Rb3KIn4Sb4H4 (R3m)

Rb3KIn4Sb4H4 was derived from KInSbH (R3m) by replacing 75% of the K by Rb in an ordered pattern.

Method
Structure relaxed by HSE06 in the program VASP. Also run on that structure: the hybrid PBEsol0 (VASP). Relaxed separately: r2SCAN (VASP) and the machine-learned potential PET-OMat-S.

Computing times, on virtual CPUs of a shared Intel Xeon server
Method | k-points | One run
HSE06 (VASP) | 2×2×2 | 5.4 min on 16 CPUs
r2SCAN (VASP) | 4×4×4 | 3.1 min on 8 CPUs
PBEsol0 (VASP) | 2×2×2 | 3.8 min on 8 CPUs
PET-OMat-S | n/a | 1.1 s on 1 CPU
One run is the wall time to compute the 16-atom cell from scratch, at fixed geometry with those k-points, plus any analysis of its bands, orbitals and charges, which differs between methods. Semilocal runs correct the energies, forces and stresses of HSE06 (VASP) for a coarse k-mesh, and a single run's time leaves them out.

Spin-orbit coupling is left out of the properties listed below, though the crystal holds Sb. PBEsol0 is a global hybrid on PBEsol. The HSE06 k-mesh is coarse, which can put its gap about 0.05 eV off.

Properties
Band gap (eV): HSE06 gives 1.39, r2SCAN gives 1.11, PBEsol0 gives 1.95
Formation energy (eV/atom): HSE06 gives −0.340, r2SCAN gives −0.394, PET-OMat-S gives −0.270
Volume per atom (Å³): HSE06 gives 30.55, r2SCAN gives 30.45, PET-OMat-S gives 31.33
Bulk modulus (GPa): PET-OMat-S gives 20
Harmonic-mean electron mass (m_e): r2SCAN gives 0.088

In HSE06 the gap is direct in this ordered cell; the valence edge is mainly Sb p; the conduction edge is mainly In s and Sb s.

Stability
At 0 K, PET-OMat-S finds no imaginary vibration at the zone centre.

Structure
data_Rb3KIn4Sb4H4
_symmetry_space_group_name_H-M 'R3m'
_symmetry_Int_Tables_number 160
_cell_length_a 9.193
_cell_length_b 9.193
_cell_length_c 20.036
_cell_angle_alpha 90
_cell_angle_beta 90
_cell_angle_gamma 120
loop_
_atom_site_label
_atom_site_fract_x
_atom_site_fract_y
_atom_site_fract_z
H1 0.0084 0.5042 0.1106
H2 0 0 0.1083
Rb1 0.333 0.1665 0.1683
K1 0 0 0.5016
In1 0.0022 0.5011 0.0195
In2 0 0 0.0171
Sb1 0 0 0.3007
Sb2 0.0028 0.5014 0.3019

Rb has 3 H at 2.91 to 2.93 Å; K has 3 H at 2.83 Å; In has 1 H at 1.83 and 3 Sb at 2.84 to 2.85 Å.